Cubic MgYFe4 from first principles

This crystal was built from MgYNi4 (F-43m) by replacing Ni by Co, then replacing Co by Fe.

How was it computed?
Structure relaxed by r2SCAN in a DFT program. Relaxed separately: the hybrid HSE06 and PBEsol.

Computing times, on virtual CPUs of a shared AMD EPYC server
Method | k-points | One run
r2SCAN | 9×9×9 | 88 s on 1 CPU
PBEsol | 9×9×9 | 44 s on 1 CPU
r2SCAN+rVV10 | 9×9×9 | 49 s on 1 CPU
HSE06 | 7×7×7 | 92 s on 8 CPUs
HSE12s | 7×7×7 | 67 s on 8 CPUs
PBEsol+DMFT (w2dynamics) | 14×14×14 | not given
One run is the wall time to compute the 6-atom cell from scratch, at fixed geometry with those k-points, plus any analysis of its bands, orbitals and charges, which differs between methods. DMFT's k-points and times are for primitive cells, which can have fewer atoms, and one run covers its bands and all the iterations of its loop.

r2SCAN tends to overstate a metal's moments. HSE06 tends to make a metal's bands too wide and its moments too large, so a GGA is often nearer to measurement. The density of states is a broadened average over interpolated bands, and can be 20% or more from the value at the Fermi level itself. Bulk MgYFe4 was computed with parallel spins. At its relaxed geometry under PBEsol, the lower of two antiparallel starts ends about 60 meV per magnetic atom higher, and no other order was tried. That test may not hold for r2SCAN, which finds much larger moments.

What does the calculation predict?
Property | r2SCAN | HSE06 | PBEsol
Formation energy (eV/atom) | 0.065 | 0.066 | −0.004
Spin moment per atom (μB) | 1.55 | 1.66 | 1.09
Volume per atom (Å³) | 15.74 | 16.75 | 14.11
Bulk modulus (GPa) | n/a | 81 | 106
Density of states at E_F (states/eV per atom) | 0.71 | 0.41 | 1.18
Shear modulus (GPa) | n/a | 49 | 66

It has no band gap in r2SCAN, and the states at the Fermi level are mainly Fe d. It has none in HSE06 or HSE12s either. Dynamical mean-field theory (PBEsol+DMFT in w2dynamics; U = 6.6 eV and J = 0.82 eV on Fe d) describes the paramagnet at 600 K. Such results depend on U and J. The paramagnet is a metal whose quasiparticles are damped, so its mass enhancement is rough. It has a mass enhancement of 4.0 and unscreened d moments of up to 1.7 μB.

What is known of its stability?
At 0 K, r2SCAN finds no imaginary vibration at the zone centre, though the hybrid HSE12s in a DFT program finds it unstable, with imaginary vibration at the zone centre (down to 272i cm⁻¹). In r2SCAN it is unstable against its elements.

Where are the atoms?
{"space_group": "F-43m (No. 216)", "abc_angstrom": [7.229, 7.229, 7.229], "angles": [90, 90, 90], "sites": [["Mg", "4c", 0.25, 0.25, 0.25], ["Fe", "16e", 0.1254, 0.1254, 0.6254], ["Y", "4a", 0, 0, 0]]}